Relaxed structures: Sc4ZnN3

The amount of Fe in Sc4ZnN3 was varied, by putting it in place of one Zn atom in cells of 48 and 32 atoms. In each cell the atoms and the lattice relaxed.

Sc4ZnN3 (P63/mmc), relaxed in PBEsol:
{"group": "P6_3/mmc", "cell": {"a": 3.166, "c": 24.51}, "sites": [["N", "2a", 0, 0, 0], ["N", "4f", "1/3", "2/3", 0.6072], ["Sc", "4e", 0, 0, 0.1541], ["Sc", "4f", "1/3", "2/3", 0.0512], ["Zn", "2c", "1/3", "2/3", 0.25]]}

Fe substituting for Zn in Sc4ZnN3 (P63/mmc), 16.7% Fe, spin-polarized, relaxed in r2SCAN:
{"group": "P-62m", "cell": {"a": 5.52, "c": 24.616}, "sites": [["Fe", "1b", 0, 0, 0.5], ["N", "2e", 0, 0, 0.143], ["N", "4h", "1/3", "2/3", 0.143], ["N", "6i", 0, 0.3331, 0.2503], ["N", "6i", 0, 0.6663, 0.3576], ["Sc", "2e", 0, 0, 0.3016], ["Sc", "4h", "1/3", "2/3", 0.3019], ["Sc", "6i", 0, 0.3305, 0.4052], ["Sc", "6i", 0, 0.3333, 0.0953], ["Sc", "6i", 0, 0.6666, 0.1988], ["Zn", "2d", "1/3", "2/3", 0.5], ["Zn", "3f", 0, 0.6666, 0]]}

Fe substituting for Zn in Sc4ZnN3 (P63/mmc), 16.7% Fe, spin-polarized, relaxed in PBEsol:
{"group": "P-62m", "cell": {"a": 5.473, "c": 24.417}, "sites": [["Fe", "1a", 0, 0, 0], ["N", "2e", 0, 0, 0.3569], ["N", "4h", "1/3", "2/3", 0.3569], ["N", "6i", 0, 0.3334, 0.1417], ["N", "6i", 0, 0.6669, 0.2492], ["Sc", "2e", 0, 0, 0.1978], ["Sc", "4h", "1/3", "2/3", 0.1973], ["Sc", "6i", 0, 0.3334, 0.3004], ["Sc", "6i", 0, 0.6667, 0.4039], ["Sc", "6i", 0, 0.6699, 0.0939], ["Zn", "2c", "1/3", "2/3", 0], ["Zn", "3g", 0, 0.3335, 0.5]]}

Fe substituting for Zn in Sc4ZnN3 (P63/mmc), 25% Fe, spin-polarized, relaxed in r2SCAN:
{"group": "P-6m2", "cell": {"a": 3.181, "c": 49.302}, "sites": [["Fe", "1a", 0, 0, 0], ["N", "2g", 0, 0, 0.178], ["N", "2g", 0, 0, 0.3212], ["N", "2h", "1/3", "2/3", 0.0709], ["N", "2h", "1/3", "2/3", 0.4284], ["N", "2i", "2/3", "1/3", 0.1244], ["N", "2i", "2/3", "1/3", 0.3748], ["Sc", "2g", 0, 0, 0.0985], ["Sc", "2g", 0, 0, 0.4005], ["Sc", "2h", "1/3", "2/3", 0.1501], ["Sc", "2h", "1/3", "2/3", 0.3491], ["Sc", "2i", "2/3", "1/3", 0.0468], ["Sc", "2i", "2/3", "1/3", 0.2019], ["Sc", "2i", "2/3", "1/3", 0.2974], ["Sc", "2i", "2/3", "1/3", 0.4522], ["Zn", "1b", 0, 0, 0.5], ["Zn", "2h", "1/3", "2/3", 0.2494]]}

Fe substituting for Zn in Sc4ZnN3 (P63/mmc), 25% Fe, spin-polarized, relaxed in PBEsol:
{"group": "P-6m2", "cell": {"a": 3.157, "c": 48.676}, "sites": [["Fe", "1a", 0, 0, 0], ["N", "2g", 0, 0, 0.1759], ["N", "2g", 0, 0, 0.3199], ["N", "2h", "1/3", "2/3", 0.0681], ["N", "2h", "1/3", "2/3", 0.428], ["N", "2i", "2/3", "1/3", 0.1219], ["N", "2i", "2/3", "1/3", 0.3739], ["Sc", "2g", 0, 0, 0.0959], ["Sc", "2g", 0, 0, 0.3997], ["Sc", "2h", "1/3", "2/3", 0.1476], ["Sc", "2h", "1/3", "2/3", 0.3481], ["Sc", "2i", "2/3", "1/3", 0.0438], ["Sc", "2i", "2/3", "1/3", 0.1996], ["Sc", "2i", "2/3", "1/3", 0.2962], ["Sc", "2i", "2/3", "1/3", 0.4516], ["Zn", "1b", 0, 0, 0.5], ["Zn", "2h", "1/3", "2/3", 0.2479]]}
